Computed properties of Re2PtGa (Pmmm)

Re2PtGa was built from Mn2PtGa (Pmmm; itself made from MnGa by substitution) by replacing Mn by Re.

Method
VASP relaxed the cell in PBEsol, with PBE PAW potentials (Ga_d, Re, Pt), a 500 eV cutoff, Gaussian smearing of 0.1 eV. That geometry also served for r2SCAN (VASP). A copy was also relaxed with the machine-learned potential MACE-MPA-0.

Computing times, on virtual CPUs of a shared Intel Xeon server
Method | k-points | One run
PBEsol (VASP) | 8×8×7 | 4 min on 1 CPU
r2SCAN (VASP) | 8×8×7 | 10 min on 1 CPU
MACE-MPA-0 | n/a | under 1 s on 1 CPU
One run is the wall time to compute the 8-atom cell from scratch, at fixed geometry with those k-points, plus any analysis of its bands, orbitals and charges, which differs between methods.

A machine-learned potential finds that this structure, once disturbed, distorts and gains at least 89 meV per atom. The density of states is a broadened average over interpolated bands, and can be 20% or more from the value at the Fermi level itself.

Structure
Orthorhombic, Pmmm (No. 47), with a = 2.814 Å, b = 4.043 Å, c = 5.134 Å
Re 2t (1/2, 1/2, 0.238)
Ga 1a (0, 0, 0)
Pt 1c (0, 0, 1/2)

Properties
Formation energy (eV/atom): PBEsol gives 0.137, MACE-MPA-0 gives 0.163
Volume per atom (Å³): PBEsol gives 14.60, MACE-MPA-0 gives 14.93
Density of states within 0.4 eV of E_F (states/eV per atom): PBEsol gives 0.81, r2SCAN gives 0.74

It has no band gap in PBEsol, and the states at the Fermi level are mainly Re d and Pt d.

Stability
At 0 K, MACE-MPA-0 finds it unstable against strain. In PBEsol it is unstable against its elements.